Orthorhombic Lu2FeC4 from first principles

The starting structure is Materials Project mp-1104515.

VASP relaxed the atoms and the lattice in PBE, with PBE PAW potentials (C, Fe_pv, Lu_3), a 520 eV cutoff, Gaussian smearing of 0.1 eV and 6×6×6 k-points along the computed cell's own vectors. The spins are collinear and spin–orbit coupling is left out, so no moment has an orbital part. An atom's moment is the part within a sphere round it, so the atoms' moments needn't add up to the cell's.

Computing times, on virtual CPUs of a shared server
Method | k-points | Work | Runs | Total CPU time
PBE (VASP) | 6×6×6 | 1 cell of 14 atoms, relaxed | 5 | 3.7 h
A total includes any relaxation, mostly from another method's geometry, and further runs for band edges, spin states, other properties or references, whose cells and meshes can differ.

The PBE formation energy is against the pure elements, each relaxed by the same method, and has no fitted corrections. In a test on known compounds, such values lay typically 0.05 eV per atom from measured enthalpies, and over 0.18 in one case of ten. It doesn't show whether the crystal is stable against other compounds.

Net spin moment of the 14-atom cell: PBE gives 0.00 μB
Formation energy: PBE gives −0.327 eV/atom
Volume: PBE gives 12.16 Å³ per atom

In PBE the state given has no atom with a moment of 0.1 μB or more, and no gap or one of under 0.1 eV. Its spins started with sizes of 3 μB on Fe. The crystal was first relaxed from a start with parallel spins, and two other patterns of signs were then tried at that geometry. Both ended with much the same moments as the first. An order that wasn't tried may lie lower. The relaxation kept the symmetry of the atoms and their starting spins. Any distortions of under 0.02 Å were then averaged out.

The crystal is orthorhombic, Ibam (No. 72), with a = 7.416 Å, b = 9.311 Å, c = 4.933 Å. These and the sites are of the conventional cell, and the computed one has 14 atoms.

Element | Site | Position | Spin moment in PBE (μB)
C | 8j | 0.3412, 0.1307, 0 | 0.00
C | 8j | 0.1674, 0.0784, 0 | 0.00
Fe | 4a | 0, 0, 1/4 | 0.00
Lu | 8j | 0.1538, 0.3555, 0 | 0.00